Relaxed structures: H2FeSO5

Shear strain was applied to H2FeSO5 between [100] and [010]. The strain is the decrease of the right angle between them, in hundredths of a radian. Only the atoms relaxed in the strained cells.

H2FeSO5 (C2/c), spin-polarized, not the ground state, relaxed in r2SCAN (VASP):
{"group": "C2/c", "cell": {"a": 6.954, "b": 7.626, "c": 7.588, "beta": 116.15}, "sites": [["Fe", "4c", 0.25, 0.25, 0], ["H", "8f", 0.0869, 0.0322, 0.7068], ["O", "4e", 0, 0.1069, 0.75], ["O", "8f", 0.0153, 0.3012, 0.0978], ["O", "8f", 0.193, 0.4752, 0.8386], ["S", "4e", 0, 0.4096, 0.25]]}

H2FeSO5 (C2/c), +0.75% shear strain between [100] and [010], spin-polarized, not the ground state, relaxed in r2SCAN (VASP):
{"group": "P-1", "cell": {"a": 5.139, "b": 5.178, "c": 7.587, "alpha": 107.36, "beta": 107.2, "gamma": 95.29}, "sites": [["Fe", "1c", 0, 0.5, 0], ["Fe", "1f", 0.5, 0, 0.5], ["H", "2i", 0.0561, 0.1209, 0.7064], ["H", "2i", 0.1174, 0.0535, 0.2072], ["O", "2i", 0.106, 0.8923, 0.2502], ["O", "2i", 0.2796, 0.3316, 0.1629], ["O", "2i", 0.2892, 0.6831, 0.9043], ["O", "2i", 0.3161, 0.7174, 0.5998], ["O", "2i", 0.3318, 0.2846, 0.66], ["S", "2i", 0.4109, 0.5917, 0.7503]]}

H2FeSO5 (C2/c), +0.75% shear strain between [100] and [010], spin-polarized, not the ground state, relaxed in PBEsol (GPAW):
{"group": "P-1", "cell": {"a": 5.153, "b": 5.191, "c": 7.59, "alpha": 106.72, "beta": 106.56, "gamma": 97.48}, "sites": [["Fe", "1c", 0, 0.5, 0], ["Fe", "1f", 0.5, 0, 0.5], ["H", "2i", 0.0551, 0.1333, 0.7075], ["H", "2i", 0.1299, 0.0527, 0.2085], ["O", "2i", 0.1127, 0.8859, 0.2503], ["O", "2i", 0.2702, 0.3298, 0.1651], ["O", "2i", 0.2976, 0.6798, 0.9072], ["O", "2i", 0.3196, 0.7085, 0.5966], ["O", "2i", 0.33, 0.2749, 0.6625], ["S", "2i", 0.4157, 0.5867, 0.7503]]}

H2FeSO5 (C2/c), +1.5% shear strain between [100] and [010], spin-polarized, not the ground state, relaxed in r2SCAN (VASP):
{"group": "P-1", "cell": {"a": 5.12, "b": 5.197, "c": 7.587, "alpha": 107.44, "beta": 107.12, "gamma": 95.29}, "sites": [["Fe", "1c", 0, 0.5, 0], ["Fe", "1f", 0.5, 0, 0.5], ["H", "2i", 0.0573, 0.1224, 0.7061], ["H", "2i", 0.1158, 0.0524, 0.2075], ["O", "2i", 0.1053, 0.8915, 0.2503], ["O", "2i", 0.2774, 0.3317, 0.1642], ["O", "2i", 0.2921, 0.6827, 0.906], ["O", "2i", 0.3158, 0.7203, 0.6017], ["O", "2i", 0.3317, 0.2868, 0.6585], ["S", "2i", 0.412, 0.5927, 0.7504]]}

H2FeSO5 (C2/c), +1.5% shear strain between [100] and [010], spin-polarized, not the ground state, relaxed in PBEsol (GPAW):
{"group": "P-1", "cell": {"a": 5.134, "b": 5.21, "c": 7.59, "alpha": 106.81, "beta": 106.48, "gamma": 97.48}, "sites": [["Fe", "1c", 0, 0.5, 0], ["Fe", "1f", 0.5, 0, 0.5], ["H", "2i", 0.0563, 0.1349, 0.7071], ["H", "2i", 0.1282, 0.0516, 0.209], ["O", "2i", 0.112, 0.8853, 0.2506], ["O", "2i", 0.2679, 0.3297, 0.1664], ["O", "2i", 0.3006, 0.6795, 0.909], ["O", "2i", 0.3195, 0.7116, 0.5986], ["O", "2i", 0.33, 0.2773, 0.6611], ["S", "2i", 0.4169, 0.588, 0.7505]]}

H2FeSO5 (C2/c), +2.25% shear strain between [100] and [010], spin-polarized, not the ground state, relaxed in r2SCAN (VASP):
{"group": "P-1", "cell": {"a": 5.101, "b": 5.216, "c": 7.587, "alpha": 107.52, "beta": 107.03, "gamma": 95.29}, "sites": [["Fe", "1c", 0, 0.5, 0], ["Fe", "1f", 0.5, 0, 0.5], ["H", "2i", 0.0586, 0.1241, 0.7057], ["H", "2i", 0.114, 0.0512, 0.208], ["O", "2i", 0.1044, 0.8906, 0.2505], ["O", "2i", 0.2749, 0.3318, 0.1658], ["O", "2i", 0.2956, 0.682, 0.9081], ["O", "2i", 0.3155, 0.7238, 0.604], ["O", "2i", 0.3316, 0.2893, 0.6569], ["S", "2i", 0.4133, 0.5939, 0.7507]]}

H2FeSO5 (C2/c), +2.25% shear strain between [100] and [010], spin-polarized, not the ground state, relaxed in PBEsol (GPAW):
{"group": "P-1", "cell": {"a": 5.114, "b": 5.23, "c": 7.59, "alpha": 106.89, "beta": 106.39, "gamma": 97.48}, "sites": [["Fe", "1c", 0, 0.5, 0], ["Fe", "1f", 0.5, 0, 0.5], ["H", "2i", 0.0576, 0.1368, 0.7065], ["H", "2i", 0.1262, 0.0504, 0.2097], ["O", "2i", 0.1112, 0.8845, 0.2511], ["O", "2i", 0.2653, 0.3296, 0.1678], ["O", "2i", 0.3041, 0.679, 0.9111], ["O", "2i", 0.3193, 0.7154, 0.601], ["O", "2i", 0.33, 0.28, 0.6595], ["S", "2i", 0.4184, 0.5894, 0.7509]]}
